Relaxed structures: TaNbO5

In TaNbO5, every O atom was replaced by S or Se. Each began in the structure of TaNbO5, and the atoms and the lattice relaxed within its symmetry.

TaNbO5 (P2/m), relaxed in LDA (SIESTA):
{"group": "P2/m", "cell": {"a": 3.812, "b": 7.671, "c": 6.73, "beta": 106.06}, "sites": [["Nb", "2m", 0.3534, 0, 0.2076], ["O", "1g", 0.5, 0, 0.5], ["O", "1h", 0.5, 0.5, 0.5], ["O", "2m", 0.1868, 0, 0.8698], ["O", "2n", 0.1872, 0.5, 0.8706], ["O", "4o", 0.3412, 0.2503, 0.1972], ["Ta", "2n", 0.3531, 0.5, 0.2077]]}

TaNbS5 (P2/m), unstable to distortion according to a learned potential, relaxed in r2SCAN (our DFT code):
{"group": "P2/m", "cell": {"a": 4.963, "b": 9.435, "c": 7.939, "beta": 108.13}, "sites": [["Nb", "2m", 0.2938, 0, 0.1918], ["S", "1g", 0.5, 0, 0.5], ["S", "1h", 0.5, 0.5, 0.5], ["S", "2m", 0.1884, 0, 0.8536], ["S", "2n", 0.169, 0.5, 0.8553], ["S", "4o", 0.3392, 0.2511, 0.1821], ["Ta", "2n", 0.3902, 0.5, 0.1912]]}

TaNbS5 (P2/m), unstable to distortion according to a learned potential, relaxed in PBEsol (our DFT code):
{"group": "P2/m", "cell": {"a": 4.862, "b": 9.452, "c": 7.663, "beta": 108.43}, "sites": [["Nb", "2m", 0.1552, 0, 0.8222], ["S", "1c", 0, 0, 0.5], ["S", "1f", 0, 0.5, 0.5], ["S", "2m", 0.3363, 0, 0.1669], ["S", "2n", 0.3319, 0.5, 0.165], ["S", "4o", 0.1632, 0.2507, 0.8285], ["Ta", "2n", 0.1625, 0.5, 0.8212]]}

TaNbSe5 (P2/m), unstable to distortion according to a learned potential, relaxed in r2SCAN (our DFT code):
{"group": "P2/m", "cell": {"a": 5.248, "b": 9.92, "c": 8.201, "beta": 108.53}, "sites": [["Nb", "2m", 0.2133, 0, 0.8142], ["Se", "1c", 0, 0, 0.5], ["Se", "1f", 0, 0.5, 0.5], ["Se", "2m", 0.3078, 0, 0.1526], ["Se", "2n", 0.3391, 0.5, 0.1528], ["Se", "4o", 0.1659, 0.2513, 0.8227], ["Ta", "2n", 0.1094, 0.5, 0.8147]]}

TaNbSe5 (P2/m), unstable to distortion according to a learned potential, relaxed in PBEsol (our DFT code):
{"group": "P2/m", "cell": {"a": 5.106, "b": 9.919, "c": 8.018, "beta": 108.39}, "sites": [["Nb", "2m", 0.1652, 0, 0.8238], ["Se", "1c", 0, 0, 0.5], ["Se", "1f", 0, 0.5, 0.5], ["Se", "2m", 0.3337, 0, 0.169], ["Se", "2n", 0.341, 0.5, 0.1663], ["Se", "4o", 0.1624, 0.2507, 0.8338], ["Ta", "2n", 0.1475, 0.5, 0.8221]]}

TaNbSe5 (P2/m), unstable to distortion according to a learned potential, relaxed in LDA (SIESTA):
{"group": "P2/m", "cell": {"a": 5.096, "b": 9.891, "c": 8.018, "beta": 108.36}, "sites": [["Nb", "2m", 0.1785, 0, 0.8224], ["Se", "1c", 0, 0, 0.5], ["Se", "1f", 0, 0.5, 0.5], ["Se", "2m", 0.3263, 0, 0.1689], ["Se", "2n", 0.3441, 0.5, 0.1655], ["Se", "4o", 0.1643, 0.2513, 0.8324], ["Ta", "2n", 0.1378, 0.5, 0.8196]]}
